Mn3TeO6 (R-3)

The starting structure is Materials Project mp-18795.

VASP relaxed the atoms and the lattice in PBE+U, with PBE PAW potentials (O, Mn_pv, Te), a 520 eV cutoff, Gaussian smearing of 0.05 eV, U = 3.9 eV on Mn d and 4×4×4 k-points along the computed cell's own vectors. r2SCAN was run once at that geometry, with no U, from the same starting spins. The spins are collinear and spin–orbit coupling is left out, so no moment has an orbital part. An atom's moment is the part within a sphere round it, so the atoms' moments needn't add up to the cell's. In a test, such moments on V to Ni lay typically 0.2 to 0.4 μB from measured ordered moments. In a test, a search of spin orders like the one below ended with antiparallel spins for three in four known antiferromagnets, and with parallel ones for seven in eight ferromagnets.

Computing times, on virtual CPUs of a shared server
Method | k-points | Work | Runs | Total CPU time
PBE+U (VASP) | 4×4×4 | 1 cell of 20 atoms, relaxed | 6 | 2.6 h
r2SCAN (VASP) | 4×4×4 | 1 cell of 20 atoms, fixed geometry | 1 | 60 min
A total includes any relaxation, mostly from another method's geometry, and further runs for band edges, spin states, other properties or references, whose cells and meshes can differ.

The PBE+U formation energy is against the pure elements, each relaxed by the same method but with no U on Mn. It includes the fitted corrections of Wang et al. (2021) that the Materials Project uses: −0.687 eV for each O and −1.668 eV for each Mn. In a test on known compounds, such values lay typically 0.05 eV per atom from measured enthalpies, and over 0.18 in one case of ten. It doesn't show whether the crystal is stable against other compounds.

The crystal is trigonal (R-3). Its 20-atom cell in JSON:
{"lattice_angstrom": [[4.492, 2.5935, 3.6149], [-4.492, 2.5935, 3.6149], [0.0, -5.187, 3.6149]], "species": ["O", "O", "O", "O", "O", "O", "O", "O", "O", "O", "O", "O", "Mn", "Mn", "Mn", "Mn", "Mn", "Mn", "Te", "Te"], "fractional": [[0.9554, 0.0844, 0.2954], [0.2954, 0.9554, 0.0844], [0.0844, 0.2954, 0.9554], [0.0446, 0.9156, 0.7046], [0.7046, 0.0446, 0.9156], [0.9156, 0.7046, 0.0446], [0.2048, 0.5699, 0.4345], [0.4345, 0.2048, 0.5699], [0.4301, 0.5655, 0.7952], [0.5655, 0.7952, 0.4301], [0.7952, 0.4301, 0.5655], [0.5699, 0.4345, 0.2048], [0.5624, 0.7481, 0.0512], [0.7481, 0.0512, 0.5624], [0.9488, 0.4376, 0.2519], [0.2519, 0.9488, 0.4376], [0.4376, 0.2519, 0.9488], [0.0512, 0.5624, 0.7481], [0.5, 0.5, 0.5], [0.0, 0.0, 0.0]]}

Spin moments in μB, in the same order of atoms:
PBE+U: 0.01 −0.02 −0.01 −0.01 0.02 0.01 −0.01 −0.01 −0.01 0.01 0.01 0.01 4.62 4.62 4.61 −4.62 −4.62 −4.61 0.00 0.00
r2SCAN: 0.02 −0.03 −0.02 −0.02 0.03 0.02 −0.01 −0.02 −0.02 0.02 0.01 0.02 4.53 4.53 4.53 −4.53 −4.53 −4.53 0.00 0.00

Property | Method and value
Net spin moment of the 20-atom cell | PBE+U gives 0.00 μB, r2SCAN gives 0.00 μB
Formation energy | PBE+U gives −1.919 eV/atom
Volume | PBE+U gives 12.63 Å³ per atom

In PBE+U the state given has antiparallel spins that cancel, and a gap at the computed k-points. Its spins started with sizes of 5 μB on Mn. The crystal was first relaxed from a start with parallel spins, and two other patterns of signs were then tried at that geometry. The lower lay 17 meV per atom of Mn below the first state, so it was relaxed in its turn and is the one given. The first had parallel spins, with a net moment of 30.00 μB for this cell. An order that wasn't tried may lie lower. The relaxation kept the symmetry of the atoms and their starting spins. Any distortions of under 0.02 Å were then averaged out.

The measured lattice constant a is 8.8675 Å (quoted by Singh et al., 2014; the middle of 3 reports), while PBE+U gives 8.984 Å. The measured lattice constant c is 10.6729 Å at 293 K (Weil, 2006; the middle of 3 reports), while PBE+U gives 10.845 Å. The measured magnetic order is antiferromagnetic at 5 K (Ivanov et al., 2011).